Relaxed structures: Cd4S3Se

Films of Cd4S3Se with (010) faces were cut to different thicknesses. Each has the bulk's composition, and bare surfaces. Indices refer to the conventional cell of the ordered crystal (Cm). On the hexagonal axes of the simpler crystal in which S and Se aren't told apart, (010) is of the type {11-20}. The in-plane lattice was held at the bulk's, and all atoms relaxed.

Cd4S3Se (Cm), relaxed in PBE (GPAW):
{"group": "Cm", "cell": {"a": 15.625, "b": 4.234, "c": 7.332, "beta": 117.98}, "sites": [["Cd", "2a", 0.0053, 0.5, 0.8367], ["Cd", "2a", 0.2443, 0.5, 0.4031], ["Cd", "2a", 0.2499, 0, 0.9244], ["Cd", "2a", 0.4996, 0.5, 0.3348], ["S", "2a", 0.0586, 0.5, 0.2261], ["S", "2a", 0.0637, 0, 0.7297], ["S", "2a", 0.3122, 0.5, 0.1463], ["Se", "2a", 0.3124, 0, 0.6449]]}

Cd4S3Se (Cm), relaxed in PBE+D3 (SIESTA):
{"group": "Cm", "cell": {"a": 15.502, "b": 4.201, "c": 7.277, "beta": 117.95}, "sites": [["Cd", "2a", 0.006, 0.5, 0.8371], ["Cd", "2a", 0.2435, 0.5, 0.4023], ["Cd", "2a", 0.2502, 0, 0.9248], ["Cd", "2a", 0.4993, 0.5, 0.335], ["S", "2a", 0.0579, 0.5, 0.2256], ["S", "2a", 0.0641, 0, 0.7296], ["S", "2a", 0.3121, 0.5, 0.1465], ["Se", "2a", 0.3129, 0, 0.6452]]}

The (010) surface of Cd4S3Se (Cm), 4.2 Å film, relaxed in PBE (GPAW):
16
Lattice="13.7991 0.0008 0 -0.0015 7.3325 0 0 0 15.1234" pbc="T T F"
Se 2.479 6.107 6.095
S 5.964 1.211 6.425
S 12.769 1.213 6.373
S 9.371 6.131 6.464
Cd 3.593 0.892 7.114
Cd 0.102 6.453 7.098
Cd 7.035 6.456 7.244
Cd 10.483 0.87 7.287
Cd 3.583 4.535 7.836
Cd 0.137 2.789 7.879
Cd 7.002 2.787 8.026
Cd 10.492 4.558 8.009
S 2.473 2.465 8.66
S 12.863 4.878 8.699
S 5.869 4.879 8.751
Se 9.379 2.441 9.029

The (010) surface of Cd4S3Se (Cm), 4.2 Å film, relaxed in PBE+D3 (SIESTA):
16
Lattice="13.6936 -0.0042 0 -0.0041 7.2765 0 0 0 15.1234" pbc="T T F"
Se 2.465 6.014 6.062
S 5.921 1.236 6.349
S 12.685 1.239 6.291
S 9.295 6.039 6.378
Cd 3.562 0.88 7.124
Cd 0.085 6.42 7.108
Cd 10.403 0.843 7.246
Cd 6.973 6.419 7.242
Cd 0.128 2.783 7.881
Cd 3.555 4.483 7.877
Cd 6.934 2.779 8.015
Cd 10.407 4.516 8
S 2.451 2.403 8.745
S 5.836 4.879 8.833
S 12.766 4.872 8.774
Se 9.314 2.374 9.062

The (010) surface of Cd4S3Se (Cm), 6.4 Å film, relaxed in PBE (GPAW):
24
Lattice="13.7991 0.0008 0 -0.0015 7.3325 0 0 0 17.2468" pbc="T T F"
Se 2.578 5.871 6.266
S 12.93 1.345 6.419
S 5.971 1.376 6.423
S 9.436 6.001 6.406
Cd 3.606 0.83 6.894
Cd 10.561 0.823 6.853
Cd 0.148 6.47 6.893
Cd 7.079 6.551 6.908
S 2.498 2.361 8.623
Se 9.388 2.423 8.623
Cd 6.665 2.495 8.623
Cd 13.652 2.45 8.623
Cd 3.333 4.839 8.623
S 12.847 4.936 8.623
S 5.963 4.988 8.623
Cd 10.222 4.972 8.623
Cd 7.079 6.551 10.339
Cd 3.606 0.83 10.352
Cd 10.561 0.823 10.394
Cd 0.148 6.47 10.354
S 12.93 1.345 10.828
S 5.971 1.376 10.823
S 9.436 6.001 10.841
Se 2.578 5.871 10.981

The (010) surface of Cd4S3Se (Cm), 6.4 Å film, relaxed in PBE+D3 (SIESTA):
24
Lattice="13.6936 -0.0042 0 -0.0041 7.2765 0 0 0 17.2468" pbc="T T F"
Se 2.576 5.759 6.229
S 5.942 1.432 6.379
S 12.864 1.378 6.376
S 9.38 5.901 6.363
Cd 10.494 0.802 6.823
Cd 3.587 0.81 6.868
Cd 0.143 6.421 6.874
Cd 7.03 6.526 6.883
S 2.465 2.296 8.623
Se 9.293 2.358 8.623
Cd 13.517 2.433 8.623
Cd 6.562 2.502 8.623
Cd 3.273 4.776 8.623
Cd 10.095 4.921 8.623
S 12.725 4.918 8.623
S 5.9 5.003 8.623
Cd 3.587 0.81 10.379
Cd 10.494 0.802 10.424
Cd 0.143 6.421 10.372
Cd 7.03 6.526 10.364
S 5.942 1.432 10.868
S 12.864 1.378 10.871
S 9.38 5.901 10.884
Se 2.576 5.759 11.018

The (010) surface of Cd4S3Se (Cm), 8.5 Å film, relaxed in PBE (GPAW):
32
Lattice="13.7991 0.0008 0 -0.0015 7.3325 0 0 0 19.3702" pbc="T T F"
Se 2.577 5.951 6.168
S 5.98 1.308 6.425
S 12.942 1.303 6.409
S 9.448 6.037 6.398
Cd 3.619 0.835 7.012
Cd 10.594 0.819 6.977
Cd 0.186 6.463 7.004
Cd 7.111 6.527 7.039
Cd 3.402 4.826 8.41
Cd 6.744 2.484 8.517
Cd 13.702 2.475 8.515
Cd 10.28 4.944 8.516
S 2.518 2.412 8.655
Se 9.429 2.418 8.716
S 5.987 4.939 8.67
S 12.87 4.924 8.671
S 5.971 1.257 10.7
S 12.887 1.273 10.7
Se 2.529 6.084 10.654
S 9.417 6.079 10.715
Cd 3.382 1.277 10.854
Cd 6.802 6.14 10.855
Cd 13.643 6.151 10.854
Cd 10.302 1.16 10.96
Cd 0.212 2.861 12.331
Cd 7.087 2.797 12.366
Cd 3.693 4.485 12.393
Cd 10.518 4.502 12.358
S 12.879 4.975 12.946
S 2.549 2.371 12.972
S 6.042 4.969 12.961
Se 9.477 2.285 13.203

The (010) surface of Cd4S3Se (Cm), 8.5 Å film, relaxed in PBE+D3 (SIESTA):
32
Lattice="13.6936 -0.0042 0 -0.0041 7.2765 0 0 0 19.3702" pbc="T T F"
Se 2.569 5.861 6.124
S 5.949 1.339 6.373
S 12.869 1.325 6.365
S 9.394 5.959 6.351
Cd 3.606 0.809 7.036
Cd 10.527 0.808 6.998
Cd 0.192 6.425 7.037
Cd 7.069 6.497 7.053
Cd 3.368 4.749 8.384
Cd 6.667 2.485 8.494
Cd 13.577 2.469 8.499
Cd 10.178 4.888 8.495
S 2.483 2.363 8.686
S 5.931 4.927 8.696
S 12.754 4.901 8.708
Se 9.34 2.372 8.764
Se 2.491 6.013 10.606
S 5.909 1.264 10.662
S 12.779 1.287 10.674
S 9.327 6 10.684
Cd 3.333 1.252 10.875
Cd 6.728 6.11 10.871
Cd 13.512 6.122 10.876
Cd 10.217 1.108 10.987
Cd 7.041 2.784 12.333
Cd 0.224 2.86 12.317
Cd 10.451 4.445 12.335
Cd 3.678 4.448 12.372
S 2.549 2.323 13.019
S 6.02 4.965 13.005
S 12.794 4.975 12.998
Se 9.418 2.221 13.246

The (010) surface of Cd4S3Se (Cm), 10.6 Å film, relaxed in PBE (GPAW):
40
Lattice="13.7991 0.0008 0 -0.0015 7.3325 0 0 0 21.4936" pbc="T T F"
Se 2.607 5.918 6.211
S 5.998 1.331 6.449
S 12.989 1.31 6.433
S 9.472 6.014 6.407
Cd 10.629 0.802 6.896
Cd 3.64 0.824 6.99
Cd 0.21 6.456 6.992
Cd 7.137 6.545 7.006
Cd 3.413 4.835 8.492
S 2.524 2.414 8.619
Se 9.43 2.441 8.577
Cd 6.741 2.473 8.584
Cd 13.709 2.452 8.586
S 6.002 4.939 8.63
S 12.871 4.903 8.638
Cd 10.277 4.968 8.579
Cd 10.324 1.194 10.747
Cd 3.391 1.274 10.747
S 5.972 1.267 10.747
S 12.909 1.25 10.747
Se 2.56 6.055 10.747
Cd 6.817 6.147 10.747
S 9.424 6.109 10.747
Cd 13.68 6.12 10.747
S 2.524 2.414 12.875
Se 9.43 2.441 12.916
Cd 6.741 2.473 12.909
Cd 13.709 2.452 12.908
S 6.002 4.939 12.864
S 12.871 4.903 12.856
Cd 10.277 4.968 12.914
Cd 3.413 4.835 13.002
Cd 3.64 0.824 14.504
Cd 0.21 6.456 14.501
Cd 7.137 6.545 14.488
Cd 10.629 0.802 14.598
S 5.998 1.331 15.045
S 12.989 1.31 15.061
S 9.472 6.014 15.087
Se 2.607 5.918 15.283

The (010) surface of Cd4S3Se (Cm), 10.6 Å film, relaxed in PBE+D3 (SIESTA):
40
Lattice="13.6936 -0.0042 0 -0.0041 7.2765 0 0 0 21.4936" pbc="T T F"
Se 2.618 5.813 6.186
S 12.936 1.342 6.402
S 5.98 1.381 6.419
S 9.428 5.913 6.379
Cd 10.583 0.772 6.89
Cd 3.638 0.799 6.997
Cd 0.228 6.418 7.008
Cd 7.107 6.526 7.007
Cd 3.371 4.774 8.511
S 2.487 2.369 8.624
Se 9.343 2.392 8.575
Cd 13.581 2.438 8.604
Cd 6.661 2.474 8.604
S 5.945 4.931 8.63
Cd 10.167 4.918 8.602
S 12.752 4.875 8.645
Cd 10.224 1.177 10.747
S 12.795 1.24 10.747
Cd 3.34 1.265 10.747
S 5.906 1.27 10.747
Se 2.524 5.994 10.747
Cd 6.727 6.105 10.747
S 9.32 6.052 10.747
Cd 13.547 6.066 10.747
S 12.752 4.875 12.849
S 2.487 2.369 12.869
Se 9.343 2.392 12.919
Cd 13.581 2.438 12.89
Cd 6.661 2.474 12.889
S 5.945 4.931 12.864
Cd 10.167 4.918 12.892
Cd 3.371 4.774 12.983
Cd 3.638 0.799 14.497
Cd 0.228 6.418 14.485
Cd 7.107 6.526 14.487
Cd 10.583 0.772 14.603
S 12.936 1.342 15.092
S 5.98 1.381 15.075
S 9.428 5.913 15.114
Se 2.618 5.813 15.307
